Relaxed structures: Ta8C5

A uniaxial stress strained Ta8C5 along [0001]. Positive strain is tensile. The atoms and the rest of the lattice relaxed, so that the only stress is the imposed one.

Ta8C5 (R-3m), relaxed in PBE (VASP):
{"group": "R-3m", "cell": {"a": 6.251, "c": 15.251}, "sites": [["C", "3a", 0, 0, 0], ["C", "3b", 0, 0, 0.5], ["C", "9d", 0, 0.5, 0.5], ["Ta", "6c", 0, 0, 0.2487], ["Ta", "18h", 0.0036, 0.5018, 0.7517]]}

Ta8C5 (R-3m), -1.5% uniaxial strain along [0001], relaxed in PBE (VASP):
{"group": "R-3m", "cell": {"a": 6.28, "c": 15.022}, "sites": [["C", "3a", 0, 0, 0], ["C", "3b", 0, 0, 0.5], ["C", "9d", 0, 0.5, 0.5], ["Ta", "6c", 0, 0, 0.2493], ["Ta", "18h", 0.0039, 0.5019, 0.7517]]}

Ta8C5 (R-3m), +1.5% uniaxial strain along [0001], relaxed in PBE (VASP):
{"group": "R-3m", "cell": {"a": 6.225, "c": 15.48}, "sites": [["C", "3a", 0, 0, 0], ["C", "3b", 0, 0, 0.5], ["C", "9d", 0, 0.5, 0.5], ["Ta", "6c", 0, 0, 0.2481], ["Ta", "18h", 0.0034, 0.5017, 0.7517]]}

Ta8C5 (R-3m), +3% uniaxial strain along [0001], relaxed in PBE (VASP):
{"group": "R-3m", "cell": {"a": 6.2, "c": 15.709}, "sites": [["C", "3a", 0, 0, 0], ["C", "3b", 0, 0, 0.5], ["C", "9d", 0, 0.5, 0.5], ["Ta", "6c", 0, 0, 0.2474], ["Ta", "18h", 0.0031, 0.5015, 0.7517]]}

Ta8C5 (R-3m), +3% uniaxial strain along [0001], relaxed in r2SCAN (GPAW):
{"group": "R-3m", "cell": {"a": 6.176, "c": 15.652}, "sites": [["C", "3a", 0, 0, 0], ["C", "3b", 0, 0, 0.5], ["C", "9d", 0, 0.5, 0.5], ["Ta", "6c", 0, 0, 0.2476], ["Ta", "18h", 0.0026, 0.5013, 0.7515]]}

Ta8C5 (R-3m), +3% uniaxial strain along [0001], other dimensions held, relaxed in PBE (VASP):
{"group": "R-3m", "cell": {"a": 6.251, "c": 15.709}, "sites": [["C", "3a", 0, 0, 0], ["C", "3b", 0, 0, 0.5], ["C", "9d", 0, 0.5, 0.5], ["Ta", "6c", 0, 0, 0.2471], ["Ta", "18h", 0.0038, 0.5019, 0.752]]}
